Computed properties of Zr2PS2 (R-3m)

The starting structure is a calculated one, made by putting other elements into a structure from the Materials Project or the Crystallography Open Database and relaxing it with the learned potential PET-OMat.

The geometry is from r2SCAN+D3(BJ) (our DFT code, 500 eV cutoff) under symmetry constraints. Single-point runs followed with the hybrid HSE06+D3(BJ) (our DFT code). Values from rVV10 (our DFT code) follow a separate relaxation.

Computing times, on virtual CPUs of a shared AMD EPYC server
Method | k-points | One run
r2SCAN+D3(BJ) (our DFT code) | 11×11×11 | 54 s on 1 CPU
r2SCAN+D3(BJ) (VASP) | 11×11×11 | not given
rVV10 (our DFT code) | 11×11×11 | 33 s on 1 CPU
r2SCAN (our DFT code) | 11×11×11 | 31 s on 1 CPU
HSE06+D3(BJ) (our DFT code) | 10×10×10 | 63 s on 8 CPUs
One run is the wall time to compute the 5-atom cell from scratch, at fixed geometry with those k-points, plus any analysis of its bands, orbitals and charges, which differs between methods.

The formation energy's elemental references include orthorhombic P and the S8 molecule. HSE06+D3(BJ) tends to make a metal's bands too wide and its moments too large, so a GGA is often nearer to measurement. The density of states is a broadened average over interpolated bands, and can be 20% or more from the value at the Fermi level itself. The k-mesh alone can make changes of about 3% in the density of states, so its trend here is hardly resolved.

data_Zr2PS2
_symmetry_space_group_name_H-M 'R-3m'
_symmetry_Int_Tables_number 166
_cell_length_a 3.674
_cell_length_b 3.674
_cell_length_c 26.722
_cell_angle_alpha 90
_cell_angle_beta 90
_cell_angle_gamma 120
loop_
_atom_site_label
_atom_site_fract_x
_atom_site_fract_y
_atom_site_fract_z
P1 0 0 0
S1 0 0 0.221
Zr1 0 0 0.3919

At 0 K, rVV10 finds no imaginary vibration at the zone centre.

Property | r2SCAN+D3(BJ) | HSE06+D3(BJ) | rVV10
Formation energy (eV/atom) | −1.739 | n/a | −1.537
Volume per atom (Å³) | 20.82 | n/a | 21.33
Bulk modulus (GPa) | n/a | n/a | 53
Density of states at E_F (states/eV per atom) | 0.38 | 0.31 | 0.41
Shear modulus (GPa) | n/a | n/a | 29

It has no band gap in r2SCAN+D3(BJ), and the states at the Fermi level are mainly Zr d. It has none in HSE06+D3(BJ) either.